Crystal record: Ir2SbAsSe2 (P21)

This crystal was built from IrSbSe (P213) by replacing 50% of the Sb by As in an ordered pattern.

How was it computed?
The geometry is from r2SCAN (our DFT code, 500 eV cutoff) under symmetry constraints. Single-point runs followed with the hybrid HSE06 (VASP). Values from PBEsol (our DFT code) and the machine-learned potential MACE-MPA-0 follow a separate relaxation.

Computing times, on virtual CPUs of a shared AMD EPYC server
Method | k-points | One run
r2SCAN (our DFT code) | 4×4×4 | 90 s on 1 CPU
PBEsol (our DFT code) | 4×4×4 | 68 s on 1 CPU
SCAN (VASP) | 4×4×4 | not given
HSE06 (VASP) | 2×2×2 | not given
DD-RSH-CAM (VASP) | 2×2×2 | not given
MACE-MPA-0 | n/a | under 1 s on 1 CPU
One run is the wall time to compute the 12-atom cell from scratch, at fixed geometry with those k-points, plus any analysis of its bands, orbitals and charges, which differs between methods. One run of DD-RSH-CAM (VASP) leaves out the run for its permittivity.

Spin-orbit coupling is left out of the properties listed below, though the crystal holds Ir and Sb.

Where are the atoms?
data_Ir2SbAsSe2
_symmetry_space_group_name_H-M 'P21'
_symmetry_Int_Tables_number 4
_cell_length_a 6.106
_cell_length_b 6.105
_cell_length_c 6.114
_cell_angle_alpha 90
_cell_angle_beta 91.25
_cell_angle_gamma 90
loop_
_atom_site_label
_atom_site_fract_x
_atom_site_fract_y
_atom_site_fract_z
Se1 0.3784 0.6288 0.1245
Se2 0.8831 0.3669 0.3617
Sb1 0.3758 0.3718 0.6268
As1 0.1195 0.1289 0.1286
Ir1 0.005 0.7524 0.2411
Ir2 0.4927 0.2511 0.2424

What is known of its stability?
At 0 K, r2SCAN finds no imaginary vibration at the zone centre. Its r2SCAN energy of mixing from IrSbSe and IrAsSe in the P213 structure is +30 meV/atom.

What does the calculation predict?
Band gap (eV): r2SCAN gives 1.25, HSE06 gives 1.75, PBEsol gives 0.97
Formation energy (eV/atom): r2SCAN gives −0.546, PBEsol gives −0.482, MACE-MPA-0 gives −0.454
Volume per atom (Å³): r2SCAN gives 18.99, PBEsol gives 18.61, MACE-MPA-0 gives 19.28
Mean static permittivity: r2SCAN gives 19.9, PBEsol gives 23.3
Bulk modulus (GPa): PBEsol gives 160, MACE-MPA-0 gives 152
Harmonic-mean electron mass (m_e): r2SCAN gives 0.397

In r2SCAN the gap is indirect.